Relaxed structures: VAu4

Biaxial strain was applied to VAu4 in the (110) plane. Positive strain is tensile. Indices refer to the conventional cell of the ordered crystal (I4/m). On the cubic axes of the simpler crystal in which V and Au aren't told apart, (110) is of the type {210}. The atoms and the rest of the lattice relaxed, so that the only stress is the imposed one.

VAu4 (I4/m), spin-polarized, relaxed in LDA (SIESTA):
{"group": "I4/m", "cell": {"a": 6.388, "c": 3.935}, "sites": [["Au", "8h", 0.1032, 0.7056, 0.5], ["V", "2a", 0, 0, 0]]}

VAu4 (I4/m), -2.4% biaxial strain in the (110) plane, spin-polarized, relaxed in PBE (VASP):
{"group": "C2/m", "cell": {"a": 8.995, "b": 3.947, "c": 6.552, "beta": 133.24}, "sites": [["Au", "4i", 0.1013, 0.5, 0.3962], ["Au", "4i", 0.2076, 0, 0.8118], ["V", "2a", 0, 0, 0]]}

VAu4 (I4/m), -2.4% biaxial strain in the (110) plane, spin-polarized, relaxed in LDA (SIESTA):
{"group": "C2/m", "cell": {"a": 8.817, "b": 3.84, "c": 6.419, "beta": 133.24}, "sites": [["Au", "4i", 0.1036, 0.5, 0.811], ["Au", "4i", 0.2051, 0, 0.604], ["V", "2a", 0, 0, 0]]}

VAu4 (I4/m), -1.2% biaxial strain in the (110) plane, spin-polarized, relaxed in PBE (VASP):
{"group": "C2/m", "cell": {"a": 9.106, "b": 3.995, "c": 6.526, "beta": 134.15}, "sites": [["Au", "4i", 0.1039, 0.5, 0.8104], ["Au", "4i", 0.2052, 0, 0.6027], ["V", "2a", 0, 0, 0]]}

VAu4 (I4/m), -1.2% biaxial strain in the (110) plane, spin-polarized, relaxed in LDA (SIESTA):
{"group": "C2/m", "cell": {"a": 8.925, "b": 3.887, "c": 6.388, "beta": 134.06}, "sites": [["Au", "4i", 0.1034, 0.5, 0.8098], ["Au", "4i", 0.2053, 0, 0.6031], ["V", "2a", 0, 0, 0]]}

VAu4 (I4/m), +1.2% biaxial strain in the (110) plane, spin-polarized, relaxed in PBE (VASP):
{"group": "C2/m", "cell": {"a": 9.085, "b": 4.092, "c": 6.489, "beta": 134.05}, "sites": [["Au", "4i", 0.1047, 0.5, 0.8106], ["Au", "4i", 0.2048, 0, 0.6013], ["V", "2a", 0, 0, 0]]}

VAu4 (I4/m), +1.2% biaxial strain in the (110) plane, spin-polarized, relaxed in LDA (SIESTA):
{"group": "C2/m", "cell": {"a": 8.897, "b": 3.982, "c": 6.35, "beta": 133.96}, "sites": [["Au", "4i", 0.1041, 0.5, 0.81], ["Au", "4i", 0.2047, 0, 0.6015], ["V", "2a", 0, 0, 0]]}

VAu4 (I4/m), +2.4% biaxial strain in the (110) plane, spin-polarized, relaxed in PBE (VASP):
{"group": "C2/m", "cell": {"a": 8.962, "b": 4.141, "c": 6.45, "beta": 132.99}, "sites": [["Au", "4i", 0.1055, 0.5, 0.8118], ["Au", "4i", 0.2042, 0, 0.6007], ["V", "2a", 0, 0, 0]]}

VAu4 (I4/m), +2.4% biaxial strain in the (110) plane, spin-polarized, relaxed in PBEsol (GPAW):
{"group": "C2/m", "cell": {"a": 8.857, "b": 4.085, "c": 6.375, "beta": 132.96}, "sites": [["Au", "4i", 0.1051, 0.5, 0.811], ["Au", "4i", 0.2039, 0, 0.6008], ["V", "2a", 0, 0, 0]]}

VAu4 (I4/m), +2.4% biaxial strain in the (110) plane, spin-polarized, relaxed in LDA (SIESTA):
{"group": "C2/m", "cell": {"a": 8.765, "b": 4.029, "c": 6.297, "beta": 132.74}, "sites": [["Au", "4i", 0.1051, 0.5, 0.8112], ["Au", "4i", 0.2039, 0, 0.6006], ["V", "2a", 0, 0, 0]]}

VAu4 (I4/m), +2.4% biaxial strain in the (110) plane, other dimensions held, spin-polarized, relaxed in PBE (VASP):
{"group": "C2/m", "cell": {"a": 9.216, "b": 4.141, "c": 6.596, "beta": 134.32}, "sites": [["Au", "4i", 0.1037, 0.5, 0.3986], ["Au", "4i", 0.2064, 0, 0.8112], ["V", "2a", 0, 0, 0]]}
